Relaxed structures from a DFT study of interstitial Cu in GaSb (F-43m)

They can include metastable forms and reference structures, such as a clean host or a free molecule. Learned potentials proposed many of the starting structures, and made any amorphous part.

A periodic cell (CuGa27Sb27, charge +1), relaxed in r2SCAN+rVV10:
55
Lattice="9.157 0 -9.157 0 9.157 -9.157 9.157 9.157 0" pbc="T T T"
Sb 10.717 10.637 -16.813
Sb 13.734 13.728 -16.78
Sb 16.835 16.728 -16.808
Ga 6.199 9.147 -15.323
Ga 9.148 12.125 -15.332
Ga 15.255 12.218 -15.237
Sb 10.598 13.713 -13.75
Sb 10.693 7.618 -13.717
Sb 7.646 10.669 -13.72
Sb 13.732 10.679 -13.722
Sb 16.805 13.717 -13.711
Sb 13.773 16.849 -13.743
Cu 13.008 14.444 -12.986
Ga 6.167 6.109 -12.171
Ga 9.172 9.145 -12.204
Ga 15.252 9.146 -12.204
Ga 3.063 9.171 -12.191
Ga 6.116 12.208 -12.207
Ga 12.194 12.159 -12.173
Sb 10.693 4.566 -10.675
Sb 13.737 7.619 -10.679
Sb 16.837 10.624 -10.695
Sb 4.601 10.686 -10.674
Sb 7.63 13.725 -10.671
Sb 10.728 16.747 -10.696
Sb 7.646 7.653 -10.638
Sb 10.662 10.676 -10.642
Sb 13.779 13.701 -10.576
Ga 9.175 6.088 -9.152
Ga 12.228 9.148 -9.153
Ga 3.066 12.202 -9.159
Ga 6.096 15.247 -9.159
Ga 9.2 18.255 -9.17
Ga 6.207 2.961 -9.124
Ga 3.058 6.102 -9.108
Ga 6.102 9.172 -9.123
Ga 9.149 12.225 -9.125
Sb 7.641 4.587 -7.619
Sb 4.594 7.629 -7.606
Sb 10.663 7.655 -7.628
Sb 7.628 10.696 -7.602
Sb 13.753 10.661 -7.621
Sb 10.701 13.715 -7.6
Ga 3.084 3.039 -6.089
Ga 0.023 6.08 -6.074
Ga 6.107 6.096 -6.084
Ga 12.196 6.122 -6.142
Ga 3.058 9.14 -6.083
Ga 9.152 9.172 -6.079
Sb 4.588 4.574 -4.563
Sb 7.627 7.634 -4.572
Sb 10.704 10.682 -4.573
Ga 0.022 3.036 -3.04
Ga 3.057 6.091 -3.04
Ga 9.132 6.116 -3.031

A periodic cell (CuGa27Sb27, charge -1), relaxed in r2SCAN+rVV10:
55
Lattice="9.157 0 -9.157 0 9.157 -9.157 9.157 9.157 0" pbc="T T T"
Sb 10.69 10.735 -16.786
Sb 13.794 13.731 -16.803
Sb 16.808 16.813 -16.782
Ga 12.222 9.22 -15.249
Ga 12.299 15.189 -15.188
Cu 13.655 13.485 -13.768
Sb 16.851 13.723 -13.791
Sb 10.694 7.682 -13.735
Sb 7.645 10.688 -13.715
Sb 13.739 10.761 -13.715
Sb 10.68 13.728 -13.691
Sb 13.722 16.876 -13.749
Ga 15.056 15.058 -12.402
Ga 12.214 6.139 -12.207
Ga 9.082 9.078 -12.185
Ga 15.278 9.211 -12.203
Ga 6.112 12.224 -12.201
Ga 12.119 12.139 -12.099
Sb 7.49 7.469 -10.824
Sb 10.688 4.609 -10.678
Sb 13.747 7.676 -10.682
Sb 4.606 10.685 -10.663
Sb 16.807 10.736 -10.671
Sb 7.648 13.756 -10.681
Sb 10.694 16.817 -10.669
Sb 10.587 10.59 -10.616
Sb 13.669 13.715 -10.617
Ga 9.167 0.039 -9.15
Ga 9.125 6.153 -9.192
Ga 6.146 9.089 -9.22
Ga 6.094 3.069 -9.133
Ga 3.042 6.133 -9.113
Ga 12.185 9.121 -9.117
Ga 9.162 12.214 -9.147
Sb 7.695 10.609 -7.701
Sb 7.637 4.609 -7.629
Sb 10.727 7.548 -7.59
Sb 4.583 7.685 -7.624
Sb 13.723 10.679 -7.636
Sb 10.692 13.746 -7.622
Ga 6.193 12.151 -6.17
Ga 6.12 0.046 -6.112
Ga 3.064 3.062 -6.096
Ga 9.151 3.08 -6.086
Ga 0.044 6.13 -6.111
Ga 6.107 6.14 -6.104
Ga 9.203 9.122 -6.131
Sb 4.587 4.602 -4.573
Sb 7.64 7.67 -4.573
Sb 10.685 10.68 -4.591
Ga 0.029 3.075 -3.072
Ga 3.051 0.051 -3.041
Ga 9.158 6.139 -3.041
Ga 3.076 3.083 -0.007
Ga 6.128 6.138 -0.016

A periodic cell (CuGa27Sb27, atomic moments summing to 0.5 μB), relaxed in r2SCAN+rVV10:
55
Lattice="9.157 0 -9.157 0 9.157 -9.157 9.157 9.157 0" pbc="T T T"
Ga 9.172 9.176 -18.305
Ga 12.222 12.228 -18.306
Sb 10.692 10.708 -16.784
Sb 13.762 13.748 -16.775
Sb 16.806 16.807 -16.778
Ga 12.215 9.185 -15.258
Cu 13.648 13.55 -13.771
Sb 16.817 13.72 -13.765
Sb 13.725 16.848 -13.752
Sb 10.692 7.646 -13.737
Sb 7.642 10.7 -13.727
Sb 13.744 10.717 -13.72
Sb 10.7 13.741 -13.712
Ga 15.167 15.174 -12.306
Ga 12.217 6.122 -12.206
Ga 9.111 9.11 -12.217
Ga 15.284 9.179 -12.191
Ga 9.17 15.282 -12.186
Ga 12.147 12.148 -12.139
Sb 7.557 7.555 -10.754
Sb 10.693 4.595 -10.678
Sb 13.749 7.644 -10.677
Sb 4.594 10.699 -10.674
Sb 16.808 10.706 -10.669
Sb 7.646 13.743 -10.673
Sb 13.703 13.714 -10.661
Sb 10.699 16.809 -10.67
Sb 10.618 10.61 -10.646
Ga 9.131 6.113 -9.185
Ga 6.101 9.115 -9.196
Ga 9.153 12.192 -9.151
Ga 6.132 15.283 -9.152
Ga 6.112 3.057 -9.145
Ga 3.044 6.112 -9.138
Ga 12.212 9.141 -9.141
Sb 7.655 10.624 -7.677
Sb 7.637 4.593 -7.625
Sb 4.578 7.645 -7.624
Sb 10.672 7.616 -7.639
Sb 13.729 10.689 -7.635
Sb 10.681 13.728 -7.635
Ga 6.122 0.036 -6.115
Ga 3.06 3.066 -6.102
Ga 9.168 3.069 -6.099
Ga 0.024 6.114 -6.115
Ga 6.111 6.122 -6.099
Ga 12.22 6.122 -6.1
Ga 9.171 9.146 -6.105
Ga 6.159 12.168 -6.149
Sb 4.585 4.593 -4.576
Sb 7.641 7.642 -4.566
Sb 10.684 10.69 -4.589
Ga 3.049 0.038 -3.041
Ga 0.02 3.059 -3.049
Ga 6.114 3.071 -3.048

A periodic cell (CuGa27Sb27, atomic moments summing to 0.5 μB), relaxed in r2SCAN+rVV10:
55
Lattice="9.157 0 -9.157 0 9.157 -9.157 9.157 9.157 0" pbc="T T T"
Sb 10.7 10.689 -16.796
Sb 13.741 13.755 -16.806
Sb 16.803 16.793 -16.793
Ga 12.225 9.18 -15.251
Ga 15.224 12.228 -15.235
Sb 7.637 10.687 -13.756
Sb 10.671 13.769 -13.766
Sb 10.684 7.647 -13.749
Sb 13.696 10.739 -13.713
Sb 16.804 13.736 -13.743
Sb 13.754 16.781 -13.75
Ga 6.139 6.112 -12.225
Ga 12.202 6.116 -12.22
Ga 9.163 9.172 -12.22
Ga 15.229 9.2 -12.225
Ga 12.147 12.292 -12.163
Ga 12.231 18.309 -12.231
Sb 10.682 4.587 -10.691
Sb 13.729 7.649 -10.698
Sb 7.636 7.652 -10.69
Sb 4.581 10.686 -10.692
Sb 10.659 10.72 -10.668
Sb 16.805 10.668 -10.689
Sb 7.617 13.741 -10.696
Sb 13.79 13.74 -10.688
Sb 10.696 16.782 -10.694
Cu 10.43 13.879 -10.5
Ga 6.136 3.034 -9.159
Ga 9.154 6.114 -9.17
Ga 15.262 6.136 -9.164
Ga 6.09 9.15 -9.162
Ga 0.02 9.154 -9.158
Ga 12.205 9.172 -9.168
Ga 12.241 15.234 -9.171
Ga 9.088 12.16 -9.113
Sb 7.634 4.591 -7.637
Sb 4.562 7.639 -7.634
Sb 10.675 7.651 -7.645
Sb 7.558 10.668 -7.577
Sb 13.752 10.677 -7.641
Sb 10.685 13.72 -7.631
Ga 3.073 3.033 -6.108
Ga 9.162 3.054 -6.124
Ga 0.004 6.106 -6.11
Ga 6.105 6.117 -6.116
Ga 12.216 6.128 -6.134
Ga 9.155 9.17 -6.109
Ga 15.271 9.154 -6.117
Sb 4.579 4.594 -4.59
Sb 7.6 7.679 -4.588
Sb 10.691 10.679 -4.581
Ga 0.008 3.047 -3.054
Ga 6.104 3.044 -3.08
Ga 9.132 6.127 -3.097
Ga 3.058 3.065 -0.013

A periodic cell (CuGa27Sb27, atomic moments summing to 0.5 μB), relaxed in r2SCAN+rVV10:
55
Lattice="9.157 0 -9.157 0 9.157 -9.157 9.157 9.157 0" pbc="T T T"
Sb 13.756 13.683 -16.864
Sb 10.679 10.664 -16.818
Sb 16.781 16.765 -16.824
Ga 12.253 15.198 -15.32
Sb 10.686 7.628 -13.762
Sb 7.623 10.664 -13.763
Sb 13.751 10.681 -13.754
Sb 10.703 13.659 -13.752
Sb 16.791 13.731 -13.763
Sb 13.737 16.762 -13.782
Ga 9.17 9.16 -12.234
Ga 15.265 9.197 -12.18
Ga 12.267 12.193 -12.184
Ga 9.122 15.196 -12.208
Ga 15.278 15.271 -12.239
Sb 10.697 4.591 -10.698
Sb 7.643 7.634 -10.706
Sb 13.757 7.633 -10.711
Sb 4.537 10.629 -10.741
Sb 10.693 10.685 -10.699
Sb 16.818 10.708 -10.683
Sb 7.584 13.674 -10.702
Sb 13.763 13.762 -10.686
Sb 10.655 16.751 -10.72
Ga 6.139 3.084 -9.164
Ga 9.178 6.126 -9.171
Ga 6.094 9.151 -9.198
Ga 12.285 9.196 -9.206
Ga 9.154 12.197 -9.178
Ga 12.201 15.265 -9.175
Sb 4.577 7.632 -7.657
Sb 10.731 7.675 -7.688
Sb 7.619 10.675 -7.666
Sb 10.679 13.726 -7.659
Sb 7.658 4.606 -7.639
Sb 13.772 10.71 -7.644
Ga 9.142 3.023 -6.143
Ga 6.099 6.104 -6.132
Ga 15.266 9.136 -6.139
Ga 3.059 9.158 -6.122
Ga 9.167 9.196 -6.118
Ga 6.111 12.202 -6.131
Ga 12.218 12.221 -6.131
Ga 9.159 15.258 -6.131
Cu 10.102 7.012 -5.19
Sb 4.585 4.578 -4.598
Sb 7.59 7.646 -4.587
Sb 10.696 10.709 -4.595
Ga 6.067 3.003 -3.087
Ga 0.015 3.075 -3.069
Ga 3.063 6.114 -3.077
Ga 12.167 9.092 -3.118
Ga 3.039 3.012 -0.052
Ga 6.107 6.073 -0.037
Ga 9.157 9.13 -0.026

A periodic cell (CuGa27Sb27, charge -1), relaxed in r2SCAN+rVV10:
55
Lattice="9.157 0 -9.157 0 9.157 -9.157 9.157 9.157 0" pbc="T T T"
Sb 13.681 13.825 -16.859
Sb 16.662 16.832 -16.926
Sb 10.64 10.711 -16.838
Ga 9.106 6.224 -15.318
Ga 12.156 9.191 -15.298
Ga 15.141 12.209 -15.278
Sb 10.66 7.659 -13.768
Sb 7.59 10.71 -13.789
Sb 10.65 13.761 -13.79
Sb 16.737 13.778 -13.77
Sb 13.702 16.83 -13.768
Sb 13.676 10.675 -13.731
Ga 9.134 9.196 -12.27
Ga 12.183 12.242 -12.253
Ga 12.226 6.208 -12.199
Ga 15.193 9.155 -12.203
Ga 18.281 12.267 -12.239
Ga 15.226 15.296 -12.233
Sb 10.707 10.677 -10.751
Sb 7.585 13.824 -10.759
Sb 10.673 4.636 -10.727
Sb 7.611 7.673 -10.729
Sb 4.557 10.737 -10.715
Sb 16.761 10.712 -10.736
Sb 13.712 13.764 -10.715
Sb 10.662 16.831 -10.729
Sb 13.806 7.603 -10.62
Ga 9.154 12.206 -9.288
Ga 12.181 3.092 -9.175
Ga 9.14 6.143 -9.192
Ga 6.071 9.179 -9.199
Ga 12.225 9.153 -9.23
Ga 18.277 9.181 -9.193
Ga 15.238 12.224 -9.192
Ga 12.193 15.296 -9.203
Ga 7.446 13.844 -7.834
Sb 7.595 4.621 -7.675
Sb 4.543 7.669 -7.661
Sb 10.665 7.682 -7.67
Sb 7.597 10.702 -7.673
Sb 13.696 10.714 -7.668
Sb 10.657 13.78 -7.69
Ga 9.117 3.076 -6.154
Ga 15.236 9.18 -6.155
Ga 6.077 6.141 -6.128
Ga 12.172 6.136 -6.132
Ga 9.132 9.187 -6.137
Ga 12.19 12.267 -6.15
Sb 4.542 4.634 -4.594
Sb 7.597 7.683 -4.605
Sb 10.652 10.743 -4.621
Ga 6.099 3.093 -3.089
Ga 9.15 6.138 -3.113
Ga 12.185 9.214 -3.089
Cu 6.074 6.11 -0.06

A periodic cell (CuGa64Sb64, atomic moments summing to 0.5 μB), relaxed in r2SCAN+rVV10:
129
Lattice="-12.2093 0 12.2093 0 12.2093 12.2093 -12.2093 12.2093 0" pbc="T T T"
Ga -0.002 0.001 0.003
Ga -3.048 3.049 0.004
Ga -6.101 6.093 0.009
Ga -9.174 9.158 0.017
Ga -3.048 0.002 3.051
Ga -0.002 3.05 3.051
Ga -3.055 6.1 3.056
Ga -6.109 9.152 3.054
Ga -9.162 12.209 3.055
Sb -4.582 4.573 4.579
Sb -7.634 7.628 4.579
Sb -10.689 10.679 4.574
Sb -13.736 13.739 4.579
Ga -6.093 0.017 6.094
Ga -6.106 6.101 6.104
Ga -15.245 9.161 6.093
Ga -9.16 9.154 6.102
Ga -3.056 9.155 6.106
Ga -12.206 12.211 6.1
Ga -6.106 12.206 6.105
Ga -15.258 15.263 6.107
Ga -9.163 15.261 6.1
Ga -12.213 18.305 6.102
Sb -7.632 4.577 7.63
Sb -10.683 7.628 7.629
Sb -4.581 7.629 7.631
Sb -13.727 10.687 7.627
Sb -7.632 10.68 7.63
Sb -16.783 13.742 7.63
Sb -10.686 13.737 7.636
Sb -13.737 16.788 7.638
Ga -15.292 12.171 9.15
Ga -9.168 0.018 9.169
Ga -6.107 3.049 9.155
Ga -15.248 6.094 9.161
Ga -9.158 6.101 9.156
Ga -3.056 6.103 9.16
Ga -12.208 9.153 9.153
Ga -6.104 9.156 9.159
Ga -0.008 9.164 9.172
Ga -9.158 12.206 9.156
Ga -3.054 12.208 9.16
Ga -12.249 15.222 9.158
Ga -6.093 15.258 9.171
Ga -9.22 18.249 9.218
Sb -16.847 10.628 10.628
Sb -10.682 4.574 10.681
Sb -13.732 7.631 10.684
Sb -7.63 7.629 10.681
Sb -10.685 10.683 10.682
Sb -4.575 10.68 10.688
Sb -19.842 13.743 10.688
Sb -13.77 13.698 10.679
Sb -7.638 13.737 10.687
Sb -10.749 16.73 10.721
Sb -16.789 16.784 10.683
Sb -13.736 19.835 10.687
Ga -12.206 6.099 12.208
Ga -6.102 6.103 12.208
Ga -15.289 9.154 12.181
Ga -9.156 9.155 12.206
Ga -18.323 12.173 12.18
Ga -12.22 12.199 12.205
Ga -6.103 12.209 12.208
Ga -15.272 15.243 12.204
Ga -9.166 15.241 12.225
Ga -21.365 15.263 12.214
Ga -12.232 18.301 12.227
Ga -15.258 21.359 12.213
Sb -13.735 4.581 13.737
Sb -16.788 7.631 13.737
Sb -10.683 7.633 13.734
Sb -19.845 10.684 13.742
Sb -13.757 10.674 13.715
Sb -7.634 10.686 13.733
Sb -22.892 13.739 13.735
Sb -16.798 13.701 13.706
Sb -10.691 13.717 13.74
Sb -4.579 13.737 13.737
Sb -19.834 16.788 13.735
Sb -13.745 16.767 13.735
Sb -7.64 16.784 13.734
Sb -16.784 19.837 13.736
Sb -10.693 19.832 13.738
Sb -13.735 22.892 13.736
Ga -12.224 9.154 15.246
Ga -18.313 15.229 15.231
Ga -15.251 18.303 15.248
Ga -9.159 6.097 15.258
Ga -6.091 9.165 15.253
Ga -15.269 12.2 15.25
Ga -9.159 12.201 15.264
Ga -12.211 15.25 15.262
Ga -6.11 15.261 15.258
Ga -9.162 18.31 15.263
Ga -12.214 21.359 15.259
Sb -16.76 16.741 16.738
Sb -13.736 7.633 16.788
Sb -16.789 10.683 16.786
Sb -10.696 10.678 16.78
Sb -19.836 13.736 16.786
Sb -13.736 13.718 16.78
Sb -7.634 13.737 16.784
Sb -22.895 16.786 16.785
Sb -10.686 16.783 16.787
Sb -19.829 19.837 16.78
Sb -13.735 19.836 16.782
Sb -16.784 22.896 16.787
Ga -9.155 9.159 18.315
Ga -12.211 12.205 18.314
Ga -15.249 15.244 18.306
Ga -9.159 15.259 18.314
Ga -18.269 18.268 18.268
Ga -12.21 18.311 18.311
Sb -13.738 10.685 19.838
Sb -16.785 13.738 19.835
Sb -10.688 13.737 19.839
Sb -19.839 16.791 19.847
Sb -13.736 16.783 19.833
Cu -19.933 19.647 19.8
Sb -16.762 19.814 19.812
Sb -19.857 22.933 19.824
Sb -22.899 19.833 19.855
Ga -18.4 21.277 21.281
Ga -12.212 15.261 21.363
Sb -13.734 13.737 22.892
Sb -16.781 16.789 22.898
Sb -19.875 19.811 22.915
Sb -22.893 22.896 22.896

A periodic cell (CuGa64Sb64, charge +1), relaxed in r2SCAN+rVV10:
129
Lattice="-12.2093 0 12.2093 0 12.2093 12.2093 -12.2093 12.2093 0" pbc="T T T"
Ga -3.03 3.032 0
Ga -6.021 6.021 0.019
Ga -9.166 9.171 0.03
Ga -6.09 3.046 3.048
Ga 0.001 3.033 3.033
Ga -3.048 6.091 3.048
Ga -15.241 12.207 3.032
Ga -9.147 6.101 3.054
Ga -12.206 9.156 3.057
Ga -6.1 9.15 3.055
Ga -9.158 12.209 3.057
Sb -4.576 4.575 4.577
Sb -7.625 7.626 4.576
Sb -10.68 10.68 4.579
Sb -13.728 13.728 4.574
Ga -6.024 0.012 6.027
Ga -0.017 6.025 6.025
Ga -3.047 3.046 6.092
Ga -9.147 3.05 6.102
Ga -12.197 6.099 6.1
Ga -6.1 6.101 6.102
Ga -15.246 9.146 6.108
Ga -9.152 9.153 6.102
Ga -3.054 9.15 6.1
Ga -12.206 12.207 6.104
Ga -6.101 12.204 6.102
Ga -9.149 15.245 6.107
Sb -7.625 4.573 7.626
Sb -10.678 7.628 7.629
Sb -4.574 7.627 7.626
Sb -13.733 10.682 7.63
Sb -7.628 10.68 7.629
Sb -16.781 13.735 7.625
Sb -10.682 13.734 7.631
Sb -13.735 16.78 7.626
Ga -6.101 3.052 9.15
Ga -3.053 6.101 9.149
Ga -15.255 12.211 9.149
Ga -6.108 15.247 9.148
Ga -9.166 0.025 9.167
Ga -12.207 3.054 9.158
Ga -15.241 6.104 9.15
Ga -9.152 6.101 9.153
Ga -18.258 9.173 9.18
Ga -12.206 9.154 9.154
Ga -6.102 9.154 9.153
Ga -0.029 9.174 9.169
Ga -9.154 12.207 9.155
Ga -3.056 12.209 9.159
Ga -12.21 15.256 9.151
Ga -9.176 18.265 9.178
Sb -10.68 4.577 10.681
Sb -13.731 7.631 10.684
Sb -7.628 7.628 10.679
Sb -16.776 10.708 10.708
Sb -10.68 10.68 10.68
Sb -4.578 10.681 10.681
Sb -19.835 13.743 10.683
Sb -13.733 13.733 10.683
Sb -7.63 13.734 10.682
Sb -16.782 16.782 10.678
Sb -10.707 16.781 10.707
Sb -13.744 19.835 10.681
Ga -9.157 3.054 12.207
Ga -12.205 6.101 12.207
Ga -6.101 6.101 12.201
Ga -15.254 9.149 12.211
Ga -9.154 9.154 12.206
Ga -3.054 9.158 12.207
Ga -18.323 12.223 12.222
Ga -12.206 12.206 12.206
Ga -6.104 12.206 12.207
Ga -15.259 15.261 12.208
Ga -9.149 15.256 12.21
Ga -12.221 18.328 12.222
Sb -13.728 4.574 13.73
Sb -16.781 7.626 13.736
Sb -10.683 7.631 13.732
Sb -19.833 10.686 13.747
Sb -13.732 10.683 13.733
Sb -7.63 10.681 13.735
Sb -22.885 13.724 13.723
Sb -16.784 13.738 13.738
Sb -10.682 13.733 13.732
Sb -4.572 13.727 13.728
Sb -19.834 16.783 13.729
Sb -13.736 16.785 13.736
Sb -7.625 16.78 13.736
Sb -16.783 19.835 13.728
Sb -10.681 19.834 13.745
Sb -13.72 22.884 13.724
Ga -9.15 6.105 15.243
Ga -6.107 9.146 15.246
Ga -12.211 9.15 15.255
Ga -15.258 12.209 15.259
Ga -9.147 12.213 15.255
Ga -18.313 15.263 15.263
Ga -12.207 15.261 15.259
Ga -15.262 18.314 15.262
Sb -13.736 7.625 16.78
Sb -16.782 10.681 16.782
Sb -10.706 10.709 16.775
Sb -19.834 13.73 16.783
Sb -13.736 13.738 16.784
Sb -7.621 13.734 16.782
Sb -22.86 16.752 16.752
Sb -16.786 16.789 16.787
Sb -10.675 16.779 16.782
Sb -19.843 19.837 16.784
Sb -13.728 19.833 16.786
Sb -16.75 22.857 16.751
Ga -9.178 9.178 18.26
Ga -12.22 12.222 18.324
Ga -15.262 15.263 18.313
Ga -18.314 18.316 18.313
Sb -13.747 10.686 19.833
Sb -16.783 13.73 19.835
Sb -10.682 13.744 19.835
Sb -19.84 16.787 19.837
Sb -13.727 16.783 19.833
Sb -22.979 19.822 19.815
Sb -16.782 19.834 19.841
Sb -19.816 22.97 19.82
Cu -20.564 20.55 20.565
Sb -13.721 13.722 22.887
Sb -16.75 16.75 22.859
Sb -22.875 22.877 22.878
Sb -19.813 19.818 22.983
Ga -24.403 24.404 24.406

A periodic cell (CuGa64Sb64, charge -1), relaxed in r2SCAN+rVV10:
129
Lattice="-12.2093 0 12.2093 0 12.2093 12.2093 -12.2093 12.2093 0" pbc="T T T"
Ga -3.054 0 3.055
Ga -6.102 3.05 3.053
Ga -9.158 6.105 3.052
Ga -12.213 9.16 3.054
Ga -9.16 12.203 3.05
Ga -12.215 15.258 3.061
Sb -4.575 4.578 4.578
Sb -7.629 7.631 4.58
Sb -10.686 10.683 4.58
Sb -13.739 13.731 4.576
Ga -9.157 3.05 6.109
Ga -12.21 6.108 6.109
Ga -6.102 6.103 6.108
Ga -15.259 9.165 6.108
Ga -9.161 9.156 6.109
Ga -18.313 12.205 6.106
Ga -12.221 12.204 6.106
Ga -6.105 12.201 6.104
Ga -15.26 15.259 6.106
Ga -9.241 15.257 6.11
Ga -12.214 18.306 6.106
Sb -7.632 4.579 7.635
Sb -10.681 7.628 7.64
Sb -4.577 7.635 7.633
Sb -13.735 10.68 7.632
Sb -7.632 10.682 7.635
Sb -16.789 13.735 7.63
Sb -13.737 16.788 7.633
Sb -10.705 13.705 7.656
Ga -9.154 0 9.155
Ga -12.204 3.064 9.169
Ga -15.253 6.109 9.166
Ga -9.154 6.103 9.175
Ga -18.312 9.166 9.16
Ga -12.213 9.156 9.164
Ga -6.112 9.152 9.164
Ga -15.264 12.208 9.155
Ga -9.164 12.196 9.172
Ga -18.313 15.26 9.159
Ga -12.219 15.256 9.161
Ga -6.105 15.264 9.164
Ga -15.261 18.309 9.156
Ga -9.162 18.315 9.165
Sb -10.691 4.587 10.7
Sb -13.731 7.626 10.687
Sb -7.636 7.641 10.698
Sb -16.786 10.68 10.683
Sb -10.68 10.671 10.691
Sb -4.578 10.684 10.682
Sb -19.843 13.731 10.679
Sb -13.735 13.731 10.683
Sb -7.629 13.732 10.683
Sb -16.784 16.788 10.681
Sb -10.687 16.783 10.683
Sb -13.738 19.844 10.68
Ga -12.206 0.007 12.213
Ga -15.251 3.064 12.215
Ga -18.31 6.109 12.209
Ga -12.182 6.156 12.238
Ga -9.202 9.13 12.242
Ga -21.365 9.16 12.206
Ga -15.255 9.156 12.207
Ga -3.057 9.155 12.214
Ga -18.313 12.204 12.197
Ga -12.211 12.201 12.208
Ga -6.108 12.207 12.214
Ga -21.357 15.259 12.204
Ga -15.258 15.256 12.2
Ga -9.159 15.256 12.21
Ga -18.311 18.307 12.204
Ga -12.213 18.314 12.206
Sb -13.719 4.587 13.728
Sb -16.779 7.628 13.738
Sb -19.838 10.684 13.732
Sb -13.727 10.671 13.738
Sb -7.633 10.673 13.727
Sb -22.889 13.74 13.738
Sb -16.761 13.704 13.713
Sb -10.681 13.726 13.737
Sb -4.573 13.738 13.73
Sb -13.735 16.784 13.731
Sb -7.628 16.787 13.732
Sb -19.904 16.851 13.7
Sb -16.793 19.839 13.738
Sb -10.685 19.843 13.733
Sb -13.736 22.895 13.732
Sb -10.625 7.572 13.792
Cu -9.185 6.13 15.231
Ga -12.176 9.129 15.217
Ga -18.308 15.258 15.177
Ga -15.245 6.103 15.266
Ga -18.311 9.156 15.258
Ga -15.246 12.195 15.254
Ga -9.153 12.195 15.266
Ga -12.21 15.257 15.26
Ga -15.255 18.315 15.257
Ga -18.315 21.371 15.272
Ga -20.005 16.932 16.62
Sb -22.926 16.848 16.723
Sb -19.906 19.868 16.72
Sb -13.72 7.641 16.782
Sb -16.783 10.682 16.786
Sb -10.691 10.672 16.785
Sb -19.841 13.723 16.785
Sb -13.735 13.731 16.789
Sb -7.63 13.733 16.789
Sb -16.776 16.788 16.786
Sb -10.686 16.786 16.79
Sb -13.736 19.842 16.789
Sb -16.784 22.894 16.786
Ga -15.255 9.152 18.308
Ga -12.204 12.206 18.311
Ga -15.254 15.264 18.314
Ga -18.316 18.396 18.312
Ga -21.356 21.37 18.313
Sb -13.736 10.684 19.84
Sb -16.79 13.737 19.838
Sb -10.688 13.738 19.845
Sb -13.733 16.787 19.845
Sb -22.89 19.839 19.835
Sb -19.842 22.894 19.844
Sb -19.842 16.789 19.852
Sb -16.764 19.859 19.865
Ga -12.205 9.155 21.361
Ga -15.263 12.213 21.366
Sb -13.735 13.738 22.892
Sb -16.783 16.787 22.894
Sb -19.839 19.842 22.891
Sb -22.895 22.895 22.892

A periodic cell (CuGa27Sb27, charge +1), relaxed in r2SCAN+rVV10:
55
Lattice="9.157 0 -9.157 0 9.157 -9.157 9.157 9.157 0" pbc="T T T"
Ga 15.203 15.202 -18.309
Ga 18.25 18.257 -18.298
Ga 12.106 12.137 -18.232
Sb 13.685 13.687 -16.762
Sb 16.731 16.735 -16.765
Sb 10.602 10.611 -16.739
Ga 12.19 9.129 -15.226
Ga 9.113 12.182 -15.216
Ga 15.232 12.177 -15.225
Ga 12.173 15.228 -15.23
Ga 18.27 15.219 -15.239
Ga 15.202 18.26 -15.241
Sb 10.624 7.612 -13.726
Sb 7.603 10.608 -13.722
Sb 13.697 10.665 -13.702
Sb 10.653 13.701 -13.706
Sb 16.741 13.721 -13.704
Sb 13.694 16.75 -13.701
Ga 12.175 6.139 -12.186
Ga 15.239 9.159 -12.174
Ga 6.141 12.143 -12.188
Ga 12.182 12.189 -12.173
Ga 18.265 12.174 -12.199
Ga 9.147 15.233 -12.176
Ga 15.226 15.239 -12.166
Ga 12.159 18.277 -12.194
Ga 9.133 9.123 -12.149
Sb 10.617 4.563 -10.656
Sb 10.659 10.665 -10.651
Sb 7.598 7.604 -10.642
Sb 13.708 7.643 -10.641
Sb 4.544 10.609 -10.632
Sb 16.754 10.678 -10.637
Sb 7.629 13.701 -10.643
Sb 13.703 13.716 -10.647
Sb 10.657 16.76 -10.641
Ga 6.075 3.05 -9.114
Ga 3.037 6.085 -9.118
Ga 9.133 6.116 -9.087
Ga 6.119 9.128 -9.073
Ga 12.181 9.16 -9.104
Ga 9.154 12.175 -9.101
Sb 7.61 4.562 -7.589
Sb 4.557 7.606 -7.584
Sb 10.672 7.626 -7.584
Sb 7.625 10.67 -7.573
Sb 13.714 10.68 -7.586
Sb 10.668 13.723 -7.593
Ga 6.125 6.12 -6.057
Ga 9.139 9.128 -6.059
Ga 12.172 12.184 -6.061
Sb 4.569 4.565 -4.557
Sb 7.622 7.629 -4.512
Sb 10.653 10.666 -4.542
Cu 4.237 4.15 -1.804

A periodic cell (CuGa27Sb27, charge +1), relaxed in r2SCAN+rVV10:
55
Lattice="9.157 0 -9.157 0 9.157 -9.157 9.157 9.157 0" pbc="T T T"
Sb 13.713 13.714 -16.792
Sb 16.76 16.75 -16.766
Sb 10.653 10.634 -16.734
Ga 12.208 15.247 -15.264
Ga 15.246 18.297 -15.258
Ga 9.13 12.158 -15.184
Sb 10.673 7.66 -13.779
Sb 7.582 10.642 -13.687
Sb 13.77 10.718 -13.715
Sb 10.683 13.727 -13.739
Sb 16.782 13.739 -13.741
Sb 13.719 16.778 -13.738
Ga 9.187 3.093 -12.218
Ga 9.155 9.138 -12.194
Ga 6.071 12.2 -12.178
Ga 12.196 12.205 -12.204
Ga 9.162 15.235 -12.2
Ga 15.25 15.256 -12.223
Sb 10.834 4.711 -10.858
Sb 7.622 7.602 -10.689
Sb 4.529 10.676 -10.668
Sb 10.678 10.67 -10.688
Sb 7.632 13.71 -10.684
Sb 13.724 13.741 -10.696
Sb 10.684 16.772 -10.687
Sb 13.81 7.684 -10.647
Sb 16.833 10.732 -10.604
Ga 12.153 3.076 -9.177
Cu 9.468 3.284 -9.189
Ga 9.217 6.075 -9.235
Ga 12.188 9.146 -9.158
Ga 6.107 9.16 -9.177
Ga 9.154 12.187 -9.16
Ga 6.105 15.217 -9.156
Ga 12.202 15.249 -9.157
Ga 15.188 12.201 -9.136
Ga 9.145 18.242 -9.132
Sb 7.662 4.521 -7.65
Sb 4.605 7.614 -7.659
Sb 10.682 7.595 -7.64
Sb 7.634 10.665 -7.639
Sb 13.701 10.656 -7.607
Sb 10.681 13.716 -7.644
Ga 3.039 3.057 -6.097
Ga 6.175 6.157 -6.123
Ga 3.151 9.143 -6.076
Ga 9.182 9.16 -6.121
Ga 6.122 12.209 -6.127
Ga 9.172 15.235 -6.114
Sb 4.661 4.568 -4.655
Sb 7.684 7.648 -4.564
Sb 10.685 10.681 -4.566
Ga 3.256 6.27 -3.214
Ga 12.199 9.144 -3.054
Ga 6.16 9.194 -3.053
